Relaxed structures: AuAlPBr

In AuAlPBr, every Br atom was replaced by Cl or I. Each began in the structure of AuAlPBr, and the atoms and the lattice relaxed within its symmetry.

AuAlPI (R3m), held on the lattice of AuAlPBr, relaxed in PBE+D3(BJ) (GPAW):
{"group": "R3m", "cell": {"a": 3.734, "c": 19.996}, "sites": [["Al", "3a", 0, 0, 0.0225], ["Au", "3a", 0, 0, 0.4791], ["I", "3a", 0, 0, 0.2564], ["P", "3a", 0, 0, 0.7419]]}
